Magnetic moments of Ag3Fe2CoO6 (C2/m)

The starting structure is that of Li3Fe2CoO6 (C2/m), with Li replaced by Ag.

VASP relaxed the atoms and the lattice in PBE+U, with PBE PAW potentials (O, Fe_pv, Co, Ag), a 520 eV cutoff, Gaussian smearing of 0.05 eV, U = 5.3 eV on Fe d, U = 3.32 eV on Co d and 5×5×4 k-points along the computed cell's own vectors. r2SCAN was run once at that geometry, with no U, from the same starting spins. The spins are collinear and spin–orbit coupling is left out, so no moment has an orbital part. An atom's moment is the part within a sphere round it, so the atoms' moments needn't add up to the cell's. In a test, such moments on V to Ni lay typically 0.2 to 0.4 μB from measured ordered moments. In a test, a search of spin orders like the one below ended with antiparallel spins for three in four known antiferromagnets, and with parallel ones for seven in eight ferromagnets.

Computing times, on virtual CPUs of a shared server
Method | k-points | Work | Runs | Total CPU time
PBE+U (VASP) | 5×5×4 | 1 cell of 12 atoms, relaxed | 16 | 10 h
r2SCAN (VASP) | 5×5×4 | 1 cell of 12 atoms, fixed geometry | 1 | 18 min
A total includes any relaxation, mostly from another method's geometry, and further runs for band edges, spin states, other properties or references, whose cells and meshes can differ.

The atoms moved far, or the cell changed much in shape, as it relaxed. So its bonds may not be those of the starting structure. The PBE+U formation energy is against the pure elements, each relaxed by the same method but with no U on Fe or Co. It includes the fitted corrections of Wang et al. (2021) that the Materials Project uses: −0.687 eV for each O, −2.256 eV for each Fe and −1.638 eV for each Co. In a test on known compounds, such values lay typically 0.05 eV per atom from measured enthalpies, and over 0.18 in one case of ten. It doesn't show whether the crystal is stable against other compounds.

The crystal is monoclinic (C2/m). Its 12-atom cell in POSCAR format:
Ag3Fe2CoO6
1.0
2.4946 -4.5246 0.7723
2.4946 4.5246 0.7723
-0.1731 0 6.4631
O Fe Co Ag
6 2 1 3
Direct
0.8736 0.8736 0.3384
0.5543 0.2343 0.3384
0.2343 0.5543 0.3384
0.4457 0.7657 0.6616
0.1264 0.1264 0.6616
0.7657 0.4457 0.6616
0.1666 0.8334 0.5
0.8334 0.1666 0.5
0.5 0.5 0.5
0.3372 0.6628 0
0 0 0
0.6628 0.3372 0

Spin moments in μB, in the same order of atoms:
PBE+U: 0.00 0.00 0.00 0.00 0.00 0.00 4.27 −4.27 0.00 0.00 0.00 0.00
r2SCAN: 0.00 0.00 0.00 0.00 0.00 0.00 4.09 −4.09 0.00 0.00 0.00 0.00

Net spin moment of the 12-atom cell: PBE+U gives 0.00 μB, r2SCAN gives 0.00 μB
Formation energy: PBE+U gives −1.159 eV/atom
Volume: PBE+U gives 12.26 Å³ per atom

In PBE+U the state given has antiparallel spins that cancel, and a gap at the computed k-points. Its spins started with sizes of 5 μB on Fe. The crystal was first relaxed from a start with parallel spins, and two other patterns of signs were then tried at that geometry. The lower lay 8 meV per atom of Fe below the first state, so it was relaxed in its turn and is the one given. The first had parallel spins, with a net moment of 10.00 μB for this cell. So small a difference leaves the true order open. The same was done from high starting moments on Co, which ended 29 meV per atom higher, with up to 3.0 μB on Co. The relaxation kept the symmetry of the atoms and their starting spins. Any distortions of under 0.02 Å were then averaged out.